Crystal record: NbMoS2Se2 (Cm)

This crystal was modelled from NbWS2Se2 (Cm; itself made from WS2 by substitution) by replacing W by Mo.

Method
The geometry is from PBE+D3(BJ) (420 eV cutoff) under symmetry constraints.

Computing times, on virtual CPUs of a shared Intel Xeon (Granite Rapids) server
Method | k-points | One run
PBE+D3(BJ) | 10×6×10 | 5.3 min on 1 CPU
One run is the wall time to compute the 6-atom cell from scratch, at fixed geometry with those k-points, plus any analysis of its bands, orbitals and charges, which differs between methods.

The density of states is a broadened average over interpolated bands, and can be 20% or more from the value at the Fermi level itself. The formation energy's elemental references include the S8 molecule.

Structure
The crystal is monoclinic (Cm). Its primitive cell in extended XYZ format, in Å:
6
Lattice="0 3.299 0 0.7984 0 -5.6651 -6.0629 -1.6495 0.0992" pbc="T T T"
S -3.966 1.649 -3.484
S -4.408 0 -0.601
Se -1.12 0 -4.03
Se -1.492 1.649 -1.152
Nb -5.596 0 -2.743
Mo -5.214 1.649 -5.543

Properties
Property | PBE+D3(BJ)
Formation energy (eV/atom) | −0.929
Volume per atom (Å³) | 18.84
Density of states at E_F (states/eV per atom) | 0.53

It has no band gap in PBE+D3(BJ), and the states at the Fermi level are mainly Nb d and Mo d. The tight-binding model GFN1-xTB disagrees on the volume per atom, giving 17.06 Å³.